Crystal record: Ni2Al5 (C2/c)

The starting structure is a calculated one from the Alexandria database (agm005531697).

Method
PBEsol: plane-wave DFT (our DFT code), gave the structure
HSE06: hybrid DFT (our DFT code), at the PBEsol geometry
PET-OMat-S: machine-learned potential, relaxed for itself
TASK: meta-GGA DFT (VASP), at the PBEsol geometry

Computing times, on virtual CPUs of a shared AMD EPYC server
Method | k-points | One run
PBEsol (our DFT code) | 8×8×5 | 78 s on 1 CPU
r2SCAN (VASP) | 8×8×5 | not given
TASK (VASP) | 8×8×5 | not given
HSE06 (our DFT code) | 8×8×5 | 2.6 min on 8 CPUs
HSE03 (our DFT code) | 8×8×5 | 71 s on 8 CPUs
PET-OMat-S | n/a | under 1 s on 1 CPU
One run is the wall time to compute the 14-atom cell from scratch, at fixed geometry with those k-points, plus any analysis of its bands, orbitals and charges, which differs between methods.

The properties listed below are for a state with no moment on Ni. HSE06 tends to make a metal's bands too wide and its moments too large, so a GGA is often nearer to measurement. TASK is a meta-GGA for band gaps, whose exchange depends strongly on the kinetic energy density, with LDA correlation. The density of states is a broadened average over interpolated bands, and can be 20% or more from the value at the Fermi level itself.

Structure
data_Ni2Al5
_symmetry_space_group_name_H-M 'C2/c'
_symmetry_Int_Tables_number 15
_cell_length_a 12.694
_cell_length_b 4.723
_cell_length_c 6.765
_cell_angle_alpha 90
_cell_angle_beta 102.23
_cell_angle_gamma 90
loop_
_atom_site_label
_atom_site_fract_x
_atom_site_fract_y
_atom_site_fract_z
Al1 0 0.1411 0.25
Al2 0.4109 0.1562 0.0698
Al3 0.2196 0.1075 0.3231
Ni1 0.1061 0.182 0.5782

Properties
Property | Method and value
Formation energy (eV/atom) | PBEsol gives −0.427, PET-OMat-S gives −0.412
Volume per atom (Å³) | PBEsol gives 14.16, PET-OMat-S gives 14.47
Bulk modulus (GPa) | PBEsol gives 118, PET-OMat-S gives 108
Density of states within 0.4 eV of E_F (states/eV per atom) | PBEsol gives 0.30, HSE06 gives 0.24, TASK gives 0.25
Shear modulus (GPa) | PBEsol gives 53, PET-OMat-S gives 45
Debye temperature from elasticity (K) | PBEsol gives 488, PET-OMat-S gives 451

It has no band gap in PBEsol. It has none in HSE06 or HSE03 either. The force field EAM has no result, as it relaxes the parent to another structure.

Stability
At 0 K, PBEsol finds no imaginary vibration at the zone centre.